Monoclinic Ir3Ge4 from first principles

This crystal was derived from Ni3Ge4 (C2/m) by replacing Ni by Pd, then replacing Pd by Ir.

VASP relaxed the cell in r2SCAN, with PBE PAW potentials (Ge_d, Ir), a 500 eV cutoff, Gaussian smearing of 0.1 eV. That geometry also served for RPA@r2SCAN (VASP). A copy was also relaxed with the machine-learned potential PET-OMat-S.

Computing times, on virtual CPUs of a shared Intel Xeon server
Method | k-points | One run
r2SCAN (VASP) | 11×11×8 | not given
r2SCAN (GPAW) | 11×11×8 | 11 min on 8 CPUs
RPA@r2SCAN (VASP) | n/a | not given
PET-OMat-S | n/a | under 1 s on 1 CPU
One run is the wall time to compute the 7-atom cell from scratch, at fixed geometry with those k-points, plus any analysis of its bands, orbitals and charges, which differs between methods. The RPA's time for a cell covers about twenty starts of its program, on the primitive cell and several k-meshes, which count as one run.

The RPA's numerical error is about 5 meV per atom in a crystal with a clear gap and 15 in one without, or at times three times that, so it doesn't resolve smaller differences. The density of states is a broadened average over interpolated bands, and can be 20% or more from the value at the Fermi level itself.

Property | Method and value
Formation energy (eV/atom) | r2SCAN gives −0.264, RPA@r2SCAN gives −0.210, PET-OMat-S gives −0.236
Volume per atom (Å³) | r2SCAN gives 16.72, PET-OMat-S gives 17.17
Bulk modulus (GPa) | PET-OMat-S gives 157
Density of states at E_F (states/eV per atom) | r2SCAN gives 0.38

It has no band gap in r2SCAN.

At 0 K, PET-OMat-S finds it unstable, with imaginary vibration in a supercell of 56 atoms (down to 31i cm⁻¹).

The crystal is monoclinic (C2/m). Its primitive cell in POSCAR format:
Ir3Ge4
1.0
6.0943 -1.8833 0.5201
6.0943 1.8833 0.5201
-0.7768 0 5.0314
Ir Ge
3 4
Direct
0 0 0
0.192 0.192 0.3255
0.808 0.808 0.6745
0.1835 0.1835 0.8161
0.8165 0.8165 0.1839
0.4463 0.4463 0.6952
0.5537 0.5537 0.3048